Relaxed structures: NiAl

A uniaxial stress strained NiAl along [110]. Positive strain is tensile. The atoms and the rest of the lattice relaxed, so that the only stress is the imposed one.

NiAl (Pm-3m), -2% uniaxial strain along [110], relaxed in PBE (GPAW):
{"group": "Cmmm", "cell": {"a": 4.011, "b": 4.082, "c": 2.937}, "sites": [["Al", "2c", 0, 0.5, 0.5], ["Ni", "2a", 0, 0, 0]]}

NiAl (Pm-3m), -1% uniaxial strain along [110], relaxed in PBE (GPAW):
{"group": "Cmmm", "cell": {"a": 4.052, "b": 4.089, "c": 2.913}, "sites": [["Al", "2c", 0, 0.5, 0.5], ["Ni", "2a", 0, 0, 0]]}

NiAl (Pm-3m), +1% uniaxial strain along [110], relaxed in PBE (GPAW):
{"group": "Cmmm", "cell": {"a": 4.095, "b": 4.133, "c": 2.878}, "sites": [["Al", "2c", 0, 0.5, 0.5], ["Ni", "2a", 0, 0, 0]]}

NiAl (Pm-3m), +2% uniaxial strain along [110], relaxed in PBE (GPAW):
{"group": "Cmmm", "cell": {"a": 4.098, "b": 4.174, "c": 2.862}, "sites": [["Al", "2c", 0, 0.5, 0.5], ["Ni", "2a", 0, 0, 0]]}

NiAl (Pm-3m), +2% uniaxial strain along [110], other dimensions held, relaxed in PBE (GPAW):
{"group": "Cmmm", "cell": {"a": 4.092, "b": 4.174, "c": 2.894}, "sites": [["Al", "2c", 0, 0.5, 0.5], ["Ni", "2a", 0, 0, 0]]}
